Relaxed structures: Ta3Ge4Si2

In Ta3Ge4Si2, every Ta atom was replaced by Ti, Mo or W. Each began in the structure of Ta3Ge4Si2, and the atoms and the lattice relaxed within its symmetry.

Ta3Ge4Si2 (C222), relaxed in AM05 (VASP):
{"group": "C222", "cell": {"a": 4.874, "b": 8.429, "c": 6.662}, "sites": [["Ge", "8l", 0.2423, 0.084, 0.6689], ["Si", "4g", 0, 0.1599, 0], ["Ta", "2b", 0, 0.5, 0], ["Ta", "4k", 0.25, 0.25, 0.3271]]}

Ti3Ge4Si2 (C222), relaxed in PBEsol (our DFT code):
{"group": "C222", "cell": {"a": 4.813, "b": 8.336, "c": 6.692}, "sites": [["Ge", "8l", 0.2461, 0.0846, 0.6696], ["Si", "4g", 0, 0.1651, 0], ["Ti", "2b", 0, 0.5, 0], ["Ti", "4k", 0.25, 0.25, 0.3293]]}

Ti3Ge4Si2 (C222), relaxed in AM05 (VASP):
{"group": "C222", "cell": {"a": 4.8, "b": 8.315, "c": 6.683}, "sites": [["Ge", "8l", 0.2461, 0.0846, 0.6696], ["Si", "4g", 0, 0.1649, 0], ["Ti", "2b", 0, 0.5, 0], ["Ti", "4k", 0.25, 0.25, 0.3294]]}

Mo3Ge4Si2 (C222), relaxed in PBEsol (our DFT code):
{"group": "C222", "cell": {"a": 4.703, "b": 8.174, "c": 6.691}, "sites": [["Ge", "8l", 0.2471, 0.0842, 0.6698], ["Mo", "2b", 0, 0.5, 0], ["Mo", "4k", 0.25, 0.25, 0.3282], ["Si", "4g", 0, 0.1665, 0]]}

Mo3Ge4Si2 (C222), relaxed in AM05 (VASP):
{"group": "C222", "cell": {"a": 4.691, "b": 8.152, "c": 6.685}, "sites": [["Ge", "8l", 0.2469, 0.0841, 0.6698], ["Mo", "2b", 0, 0.5, 0], ["Mo", "4k", 0.25, 0.25, 0.3282], ["Si", "4g", 0, 0.1664, 0]]}

W3Ge4Si2 (C222), relaxed in PBEsol (our DFT code):
{"group": "C222", "cell": {"a": 4.708, "b": 8.191, "c": 6.715}, "sites": [["Ge", "8l", 0.2466, 0.0842, 0.6696], ["Si", "4g", 0, 0.1656, 0], ["W", "2b", 0, 0.5, 0], ["W", "4k", 0.25, 0.25, 0.3274]]}

W3Ge4Si2 (C222), relaxed in AM05 (VASP):
{"group": "C222", "cell": {"a": 4.695, "b": 8.165, "c": 6.708}, "sites": [["Ge", "8l", 0.2464, 0.0841, 0.6697], ["Si", "4g", 0, 0.1656, 0], ["W", "2b", 0, 0.5, 0], ["W", "4k", 0.25, 0.25, 0.3276]]}

Mo3Ge4Si2 (C222), held on the lattice of Ta3Ge4Si2, relaxed in r2SCAN (our DFT code):
{"group": "C222", "cell": {"a": 4.91, "b": 8.498, "c": 6.68}, "sites": [["Ge", "8l", 0.2467, 0.0844, 0.6702], ["Mo", "2b", 0, 0.5, 0], ["Mo", "4k", 0.25, 0.25, 0.3268], ["Si", "4g", 0, 0.1672, 0]]}

Mo3Ge4Si2 (C222), held on the lattice of Ta3Ge4Si2, relaxed in PBEsol (our DFT code):
{"group": "C222", "cell": {"a": 4.886, "b": 8.451, "c": 6.671}, "sites": [["Ge", "8l", 0.2474, 0.0845, 0.6699], ["Mo", "2b", 0, 0.5, 0], ["Mo", "4k", 0.25, 0.25, 0.327], ["Si", "4g", 0, 0.1672, 0]]}

Mo3Ge4Si2 (C222), held on the lattice of Ta3Ge4Si2, relaxed in AM05 (VASP):
{"group": "C222", "cell": {"a": 4.873, "b": 8.428, "c": 6.663}, "sites": [["Ge", "8l", 0.2471, 0.0844, 0.67], ["Mo", "2b", 0, 0.5, 0], ["Mo", "4k", 0.25, 0.25, 0.3273], ["Si", "4g", 0, 0.1671, 0]]}
